Relaxed structures: ZnTiO3

In ZnTiO3, one Ti atom in 8 was replaced by Ge, As or Ir. All runs used one cell of 40 atoms, in which the atoms and the lattice relaxed.

Ge substituting for Ti in ZnTiO3 (R-3), 1 in 8, relaxed in HSE06:
{"group": "R3", "cell": {"a": 10.115, "c": 13.9}, "sites": [["Ge", "3a", 0, 0, 0.6515], ["O", "9b", 0.0065, 0.8207, 0.0779], ["O", "9b", 0.0084, 0.3217, 0.0792], ["O", "9b", 0.0087, 0.8548, 0.7425], ["O", "9b", 0.0182, 0.1704, 0.5897], ["O", "9b", 0.0201, 0.6738, 0.5869], ["O", "9b", 0.1542, 0.4786, 0.5883], ["O", "9b", 0.1587, 0.0107, 0.255], ["O", "9b", 0.1748, 0.1561, 0.4107], ["Ti", "3a", 0, 0, 0.3529], ["Ti", "9b", 0.1651, 0.3343, 0.6858], ["Ti", "9b", 0.1661, 0.8316, 0.9804], ["Zn", "3a", 0, 0, 0.139], ["Zn", "3a", 0, 0, 0.8615], ["Zn", "9b", 0.0002, 0.5004, 0.1383], ["Zn", "9b", 0.168, 0.3376, 0.197]]}

Ge substituting for Ti in ZnTiO3 (R-3), 1 in 8, relaxed in PBEsol:
{"group": "R3", "cell": {"a": 10.109, "c": 13.809}, "sites": [["Ge", "3a", 0, 0, 0.6502], ["O", "9b", 0.0076, 0.8224, 0.0791], ["O", "9b", 0.0079, 0.8538, 0.7431], ["O", "9b", 0.009, 0.3227, 0.0801], ["O", "9b", 0.0181, 0.172, 0.5884], ["O", "9b", 0.0196, 0.674, 0.5862], ["O", "9b", 0.1556, 0.4794, 0.5876], ["O", "9b", 0.158, 0.0094, 0.2541], ["O", "9b", 0.1754, 0.1572, 0.4115], ["Ti", "3a", 0, 0, 0.3535], ["Ti", "9b", 0.1659, 0.3353, 0.6866], ["Ti", "9b", 0.1666, 0.8318, 0.9799], ["Zn", "3a", 0, 0, 0.1399], ["Zn", "3a", 0, 0, 0.861], ["Zn", "9b", 0.0005, 0.5003, 0.1389], ["Zn", "9b", 0.1682, 0.3372, 0.1963]]}

Ge substituting for Ti in ZnTiO3 (R-3), 1 in 8, relaxed in r2SCAN:
{"group": "R3", "cell": {"a": 10.123, "c": 13.855}, "sites": [["Ge", "3a", 0, 0, 0.6507], ["O", "9b", 0.007, 0.8219, 0.0787], ["O", "9b", 0.0077, 0.8542, 0.743], ["O", "9b", 0.0088, 0.3228, 0.08], ["O", "9b", 0.0176, 0.1705, 0.589], ["O", "9b", 0.0195, 0.6741, 0.586], ["O", "9b", 0.1553, 0.4792, 0.5875], ["O", "9b", 0.1582, 0.0095, 0.2542], ["O", "9b", 0.1752, 0.1572, 0.4115], ["Ti", "3a", 0, 0, 0.3537], ["Ti", "9b", 0.1652, 0.3343, 0.6867], ["Ti", "9b", 0.1662, 0.8316, 0.9796], ["Zn", "3a", 0, 0, 0.1398], ["Zn", "3a", 0, 0, 0.8611], ["Zn", "9b", 0.0003, 0.5005, 0.1392], ["Zn", "9b", 0.168, 0.3375, 0.1961]]}

Ge substituting for Ti in ZnTiO3 (R-3), 1 in 8, relaxed in r2SCAN+D3(BJ)-ATM:
{"group": "R3", "cell": {"a": 10.106, "c": 13.813}, "sites": [["Ge", "3a", 0, 0, 0.6506], ["O", "9b", 0.0072, 0.8221, 0.0789], ["O", "9b", 0.0075, 0.8541, 0.7431], ["O", "9b", 0.0089, 0.3229, 0.0801], ["O", "9b", 0.0176, 0.1706, 0.5888], ["O", "9b", 0.0195, 0.6742, 0.586], ["O", "9b", 0.1555, 0.4793, 0.5873], ["O", "9b", 0.1581, 0.0093, 0.2541], ["O", "9b", 0.1754, 0.1573, 0.4117], ["Ti", "3a", 0, 0, 0.3538], ["Ti", "9b", 0.1653, 0.3343, 0.6867], ["Ti", "9b", 0.1663, 0.8318, 0.9796], ["Zn", "3a", 0, 0, 0.1399], ["Zn", "3a", 0, 0, 0.8611], ["Zn", "9b", 0.0004, 0.5004, 0.1392], ["Zn", "9b", 0.1681, 0.3374, 0.196]]}

As substituting for Ti in ZnTiO3 (R-3), 1 in 8, spin-polarized, relaxed in HSE06:
{"group": "R3", "cell": {"a": 10.146, "c": 13.94}, "sites": [["As", "3a", 0, 0, 0.6436], ["O", "9b", 0.0078, 0.3218, 0.0778], ["O", "9b", 0.0097, 0.8243, 0.0786], ["O", "9b", 0.0129, 0.8482, 0.748], ["O", "9b", 0.0177, 0.1701, 0.5876], ["O", "9b", 0.019, 0.6741, 0.5899], ["O", "9b", 0.1548, 0.4793, 0.5877], ["O", "9b", 0.1588, 0.0105, 0.2549], ["O", "9b", 0.1742, 0.1544, 0.4116], ["Ti", "3a", 0, 0, 0.3534], ["Ti", "9b", 0, 0.4978, 0.6464], ["Ti", "9b", 0.1652, 0.8299, 0.6875], ["Zn", "3a", 0, 0, 0.1394], ["Zn", "3a", 0, 0, 0.8588], ["Zn", "9b", 0.0005, 0.5024, 0.8608], ["Zn", "9b", 0.0012, 0.4996, 0.1376]]}

As substituting for Ti in ZnTiO3 (R-3), 1 in 8, spin-polarized, relaxed in PBEsol:
{"group": "R3", "cell": {"a": 10.14, "c": 13.812}, "sites": [["As", "3a", 0, 0, 0.6491], ["O", "9b", 0.0093, 0.8241, 0.0788], ["O", "9b", 0.0093, 0.3234, 0.0797], ["O", "9b", 0.0106, 0.8518, 0.7459], ["O", "9b", 0.0177, 0.1739, 0.5882], ["O", "9b", 0.0194, 0.6752, 0.587], ["O", "9b", 0.1557, 0.4809, 0.5874], ["O", "9b", 0.1582, 0.0101, 0.2541], ["O", "9b", 0.1748, 0.1568, 0.4119], ["Ti", "3a", 0, 0, 0.3533], ["Ti", "9b", 0.1663, 0.832, 0.9796], ["Ti", "9b", 0.1664, 0.3357, 0.6868], ["Zn", "3a", 0, 0, 0.139], ["Zn", "3a", 0, 0, 0.8626], ["Zn", "9b", 0.0006, 0.5, 0.1384], ["Zn", "9b", 0.1659, 0.8325, 0.1943]]}

As substituting for Ti in ZnTiO3 (R-3), 1 in 8, spin-polarized, relaxed in r2SCAN:
{"group": "R3", "cell": {"a": 10.153, "c": 13.892}, "sites": [["As", "3a", 0, 0, 0.6438], ["O", "9b", 0.0085, 0.3231, 0.0788], ["O", "9b", 0.01, 0.8251, 0.0792], ["O", "9b", 0.0117, 0.8486, 0.7483], ["O", "9b", 0.017, 0.1704, 0.5873], ["O", "9b", 0.0186, 0.6748, 0.5886], ["O", "9b", 0.1557, 0.48, 0.587], ["O", "9b", 0.1585, 0.0096, 0.2541], ["O", "9b", 0.1746, 0.1559, 0.4123], ["Ti", "3a", 0, 0, 0.354], ["Ti", "9b", 0.1654, 0.3335, 0.979], ["Ti", "9b", 0.1662, 0.8309, 0.688], ["Zn", "3a", 0, 0, 0.1399], ["Zn", "3a", 0, 0, 0.859], ["Zn", "9b", 0.0004, 0.502, 0.86], ["Zn", "9b", 0.001, 0.4998, 0.1385]]}

As substituting for Ti in ZnTiO3 (R-3), 1 in 8, spin-polarized, relaxed in r2SCAN+D3(BJ)-ATM:
{"group": "R3", "cell": {"a": 10.135, "c": 13.838}, "sites": [["As", "3a", 0, 0, 0.6453], ["O", "9b", 0.0088, 0.3234, 0.0792], ["O", "9b", 0.0098, 0.8249, 0.0791], ["O", "9b", 0.0113, 0.8497, 0.7477], ["O", "9b", 0.0168, 0.1706, 0.5877], ["O", "9b", 0.0189, 0.6752, 0.5879], ["O", "9b", 0.1556, 0.4801, 0.5869], ["O", "9b", 0.1583, 0.0096, 0.254], ["O", "9b", 0.1747, 0.1563, 0.4123], ["Ti", "3a", 0, 0, 0.3539], ["Ti", "9b", 0.1661, 0.3336, 0.9791], ["Ti", "9b", 0.1669, 0.8318, 0.6878], ["Zn", "3a", 0, 0, 0.1397], ["Zn", "3a", 0, 0, 0.86], ["Zn", "9b", 0.0002, 0.5015, 0.8601], ["Zn", "9b", 0.0008, 0.4999, 0.1386]]}

Ir substituting for Ti in ZnTiO3 (R-3), 1 in 8, spin-polarized, relaxed in HSE06:
{"group": "R3", "cell": {"a": 10.152, "c": 13.955}, "sites": [["Ir", "3a", 0, 0, 0.6564], ["O", "9b", 0.0053, 0.8459, 0.7455], ["O", "9b", 0.0059, 0.8207, 0.0773], ["O", "9b", 0.0074, 0.3204, 0.078], ["O", "9b", 0.0167, 0.1788, 0.5865], ["O", "9b", 0.0199, 0.6745, 0.5878], ["O", "9b", 0.1551, 0.4814, 0.589], ["O", "9b", 0.1589, 0.013, 0.2543], ["O", "9b", 0.1746, 0.1543, 0.4103], ["Ti", "3a", 0, 0, 0.3519], ["Ti", "9b", 0.1648, 0.3336, 0.6847], ["Ti", "9b", 0.1658, 0.8312, 0.9804], ["Zn", "3a", 0, 0, 0.1374], ["Zn", "3a", 0, 0, 0.8681], ["Zn", "9b", 0.0017, 0.5022, 0.8625], ["Zn", "9b", 0.0061, 0.5007, 0.1391]]}

Ir substituting for Ti in ZnTiO3 (R-3), 1 in 8, spin-polarized, relaxed in PBEsol:
{"group": "R3", "cell": {"a": 10.118, "c": 13.904}, "sites": [["Ir", "3a", 0, 0, 0.6577], ["O", "9b", 0.003, 0.8446, 0.7483], ["O", "9b", 0.0057, 0.8213, 0.0776], ["O", "9b", 0.0081, 0.3219, 0.0787], ["O", "9b", 0.0151, 0.1779, 0.5855], ["O", "9b", 0.0188, 0.6761, 0.5872], ["O", "9b", 0.1556, 0.4811, 0.5881], ["O", "9b", 0.1587, 0.0121, 0.2531], ["O", "9b", 0.1752, 0.1555, 0.4109], ["Ti", "3a", 0, 0, 0.3519], ["Ti", "9b", 0.0035, 0.4999, 0.352], ["Ti", "9b", 0.1654, 0.8315, 0.9796], ["Zn", "3a", 0, 0, 0.137], ["Zn", "3a", 0, 0, 0.8683], ["Zn", "9b", 0.0031, 0.5032, 0.8601], ["Zn", "9b", 0.0078, 0.5011, 0.1407]]}

Ir substituting for Ti in ZnTiO3 (R-3), 1 in 8, spin-polarized, relaxed in r2SCAN:
{"group": "R3", "cell": {"a": 10.154, "c": 13.918}, "sites": [["Ir", "3a", 0, 0, 0.6562], ["O", "9b", 0.0039, 0.8449, 0.7471], ["O", "9b", 0.0061, 0.8216, 0.078], ["O", "9b", 0.0079, 0.3216, 0.0787], ["O", "9b", 0.0155, 0.1787, 0.5856], ["O", "9b", 0.0192, 0.6754, 0.5871], ["O", "9b", 0.1559, 0.4817, 0.5881], ["O", "9b", 0.1586, 0.0119, 0.2534], ["O", "9b", 0.1751, 0.1554, 0.4111], ["Ti", "3a", 0, 0, 0.3527], ["Ti", "9b", 0.001, 0.4988, 0.3523], ["Ti", "9b", 0.1659, 0.8315, 0.9794], ["Zn", "3a", 0, 0, 0.138], ["Zn", "3a", 0, 0, 0.8677], ["Zn", "9b", 0.0023, 0.5028, 0.8609], ["Zn", "9b", 0.0065, 0.5007, 0.1401]]}

Ir substituting for Ti in ZnTiO3 (R-3), 1 in 8, spin-polarized, relaxed in r2SCAN+D3(BJ)-ATM:
{"group": "R3", "cell": {"a": 10.138, "c": 13.879}, "sites": [["Ir", "3a", 0, 0, 0.6561], ["O", "9b", 0.0038, 0.8448, 0.7473], ["O", "9b", 0.0062, 0.8217, 0.0781], ["O", "9b", 0.0079, 0.3217, 0.0788], ["O", "9b", 0.0153, 0.1788, 0.5854], ["O", "9b", 0.0192, 0.6755, 0.587], ["O", "9b", 0.156, 0.4817, 0.588], ["O", "9b", 0.1585, 0.0118, 0.2533], ["O", "9b", 0.1752, 0.1555, 0.4113], ["Ti", "3a", 0, 0, 0.3528], ["Ti", "9b", 0.001, 0.4989, 0.3523], ["Ti", "9b", 0.1659, 0.8316, 0.9794], ["Zn", "3a", 0, 0, 0.1381], ["Zn", "3a", 0, 0, 0.8675], ["Zn", "9b", 0.0024, 0.503, 0.8608], ["Zn", "9b", 0.0065, 0.5006, 0.1402]]}
